NiTiO3 (R32)

This crystal was modelled from NiTiO3 (R-3) by rearranging the Ti and Ni atoms into a pattern of space group R32.

How was it computed?
We optimised the atoms and lattice with plane-wave r2SCAN in VASP, keeping the symmetry. We then ran the hybrid HSE06 (VASP) on the result. For comparison we relaxed it with PBEsol (VASP).

Computing times, on virtual CPUs of a shared AMD EPYC server
Method | k-points | One run
r2SCAN (VASP) | 5×5×5 | not given
r2SCAN (GPAW) | 5×5×5 | 85 min on 8 CPUs
PBEsol (VASP) | 5×5×5 | not given
mTASK (VASP) | 5×5×5 | not given
HSE06 (VASP) | 3×3×3 | not given
PBEsol+DMFT (w2dynamics) | 8×8×8 | not given
One run is the wall time to compute the 20-atom cell from scratch, at fixed geometry with those k-points, plus any analysis of its bands, orbitals and charges, which differs between methods. DMFT's k-points and times are for primitive cells, which can have fewer atoms, and one run covers its bands and all the iterations of its loop.

Bulk NiTiO3 (R32 order with 88% unlike pairs) was computed with parallel spins. At its relaxed geometry under PBEsol, one antiparallel start ends about 25 meV per magnetic atom lower, so the moment, gap and stability given are not the ground state's.

Where are the atoms?
Trigonal, R32 (No. 155, hexagonal axes), with a = 5.003 Å, c = 27.636 Å
O 9d (0, 0.3270, 0), 9e (0, 0.2928, 1/2), 18f (0.6521, 0.0174, 0.0819)
Ti 6c (0, 0, 0.4497), 6c (0, 0, 0.2977)
Ni 6c (0, 0, 0.0491), 6c (0, 0, 0.1981)

What is known of its stability?
At 0 K, the machine-learned potential PET-OMat-S finds it unstable against strain. In r2SCAN another ordering, of space group R-3, lies 38 meV/atom lower.

What does the calculation predict?
Band gap (eV): r2SCAN gives 1.48, HSE06 gives 2.99, PBEsol gives 0.31
Formation energy (eV/atom): r2SCAN gives −2.477, PBEsol gives −2.143
Spin moment per atom (μB): r2SCAN gives 0.40, HSE06 gives 0.40, PBEsol gives 0.40
Volume per atom (Å³): r2SCAN gives 9.98, PBEsol gives 9.79

In r2SCAN the valence edge is mainly O p and Ni d; the conduction edge is mainly Ti d and Ni d. mBJ in the program VASP has no result, as it failed a test of convergence. Dynamical mean-field theory (PBEsol+DMFT in w2dynamics; U = 8.9 eV and J = 0.93 eV on Ni d; U = 4.6 eV and J = 0.57 eV on Ti d; a static U of 8 eV on O p) describes the paramagnet at 600 K. Such results depend on U and J, and a gap is typically 0.6 eV off. The paramagnet is an insulator, whose states are 51% Ti and Ni d just below the gap and 92% just above. It has a gap of about 2.9 eV and unscreened d moments of up to 1.9 μB.

What has been measured?
A sample of this composition has been made, with a cell that fits R-3 (Dey et al., 2020).